Relaxed structures: CoSb3

Hydrostatic pressure was applied to CoSb3. The atoms and the lattice relaxed at each pressure.

CoSb3 (Im-3), relaxed in r2SCAN (our DFT code):
{"group": "Im-3", "cell": {"a": 9.056}, "sites": [["Co", "8c", 0.25, 0.25, 0.25], ["Sb", "24g", 0, 0.334, 0.1586]]}

CoSb3 (Im-3), relaxed in AM05 (VASP):
{"group": "Im-3", "cell": {"a": 8.974}, "sites": [["Co", "8c", 0.25, 0.25, 0.25], ["Sb", "24g", 0, 0.3331, 0.1602]]}

CoSb3 (Im-3), relaxed in r2SCAN+rVV10 (our DFT code):
{"group": "Im-3", "cell": {"a": 9.02}, "sites": [["Co", "8c", 0.25, 0.25, 0.25], ["Sb", "24g", 0, 0.3338, 0.1587]]}

CoSb3 (Im-3), relaxed in HSE06 (VASP):
{"group": "Im-3", "cell": {"a": 8.991}, "sites": [["Co", "8c", 0.25, 0.25, 0.25], ["Sb", "24g", 0, 0.335, 0.1583]]}

CoSb3 (Im-3), relaxed in LDA (CP2K):
{"group": "Im-3", "cell": {"a": 8.958}, "sites": [["Co", "8c", 0.25, 0.25, 0.25], ["Sb", "24g", 0, 0.3331, 0.1591]]}

CoSb3 (Im-3), at 0.5 GPa, relaxed in r2SCAN (our DFT code):
{"group": "Im-3", "cell": {"a": 9.04}, "sites": [["Co", "8c", 0.25, 0.25, 0.25], ["Sb", "24g", 0, 0.334, 0.1586]]}

CoSb3 (Im-3), at 0.5 GPa, relaxed in PBEsol (our DFT code):
{"group": "Im-3", "cell": {"a": 8.97}, "sites": [["Co", "8c", 0.25, 0.25, 0.25], ["Sb", "24g", 0, 0.3332, 0.1597]]}

CoSb3 (Im-3), at 0.5 GPa, relaxed in r2SCAN+rVV10 (our DFT code):
{"group": "Im-3", "cell": {"a": 9.005}, "sites": [["Co", "8c", 0.25, 0.25, 0.25], ["Sb", "24g", 0, 0.3338, 0.1587]]}

CoSb3 (Im-3), at 0.5 GPa, relaxed in HSE06 (VASP):
{"group": "Im-3", "cell": {"a": 8.975}, "sites": [["Co", "8c", 0.25, 0.25, 0.25], ["Sb", "24g", 0, 0.3349, 0.1584]]}

CoSb3 (Im-3), at 0.5 GPa, relaxed in LDA (CP2K):
{"group": "Im-3", "cell": {"a": 8.943}, "sites": [["Co", "8c", 0.25, 0.25, 0.25], ["Sb", "24g", 0, 0.3331, 0.1591]]}

CoSb3 (Im-3), at 1 GPa, relaxed in r2SCAN (our DFT code):
{"group": "Im-3", "cell": {"a": 9.024}, "sites": [["Co", "8c", 0.25, 0.25, 0.25], ["Sb", "24g", 0, 0.334, 0.1586]]}

CoSb3 (Im-3), at 1 GPa, relaxed in PBEsol (our DFT code):
{"group": "Im-3", "cell": {"a": 8.955}, "sites": [["Co", "8c", 0.25, 0.25, 0.25], ["Sb", "24g", 0, 0.3332, 0.1597]]}

CoSb3 (Im-3), at 1 GPa, relaxed in r2SCAN+rVV10 (our DFT code):
{"group": "Im-3", "cell": {"a": 8.99}, "sites": [["Co", "8c", 0.25, 0.25, 0.25], ["Sb", "24g", 0, 0.3338, 0.1587]]}

CoSb3 (Im-3), at 1 GPa, relaxed in HSE06 (VASP):
{"group": "Im-3", "cell": {"a": 8.96}, "sites": [["Co", "8c", 0.25, 0.25, 0.25], ["Sb", "24g", 0, 0.3348, 0.1584]]}

CoSb3 (Im-3), at 1 GPa, relaxed in LDA (CP2K):
{"group": "Im-3", "cell": {"a": 8.929}, "sites": [["Co", "8c", 0.25, 0.25, 0.25], ["Sb", "24g", 0, 0.3331, 0.159]]}

CoSb3 (Im-3), at 1.5 GPa, relaxed in r2SCAN (our DFT code):
{"group": "Im-3", "cell": {"a": 9.009}, "sites": [["Co", "8c", 0.25, 0.25, 0.25], ["Sb", "24g", 0, 0.3339, 0.1586]]}

CoSb3 (Im-3), at 1.5 GPa, relaxed in PBEsol (our DFT code):
{"group": "Im-3", "cell": {"a": 8.941}, "sites": [["Co", "8c", 0.25, 0.25, 0.25], ["Sb", "24g", 0, 0.3332, 0.1597]]}

CoSb3 (Im-3), at 1.5 GPa, relaxed in AM05 (VASP):
{"group": "Im-3", "cell": {"a": 8.929}, "sites": [["Co", "8c", 0.25, 0.25, 0.25], ["Sb", "24g", 0, 0.333, 0.1602]]}

CoSb3 (Im-3), at 1.5 GPa, relaxed in r2SCAN+rVV10 (our DFT code):
{"group": "Im-3", "cell": {"a": 8.975}, "sites": [["Co", "8c", 0.25, 0.25, 0.25], ["Sb", "24g", 0, 0.3338, 0.1587]]}

CoSb3 (Im-3), at 1.5 GPa, relaxed in HSE06 (VASP):
{"group": "Im-3", "cell": {"a": 8.945}, "sites": [["Co", "8c", 0.25, 0.25, 0.25], ["Sb", "24g", 0, 0.3347, 0.1584]]}

CoSb3 (Im-3), at 1.5 GPa, relaxed in LDA (CP2K):
{"group": "Im-3", "cell": {"a": 8.914}, "sites": [["Co", "8c", 0.25, 0.25, 0.25], ["Sb", "24g", 0, 0.3331, 0.159]]}
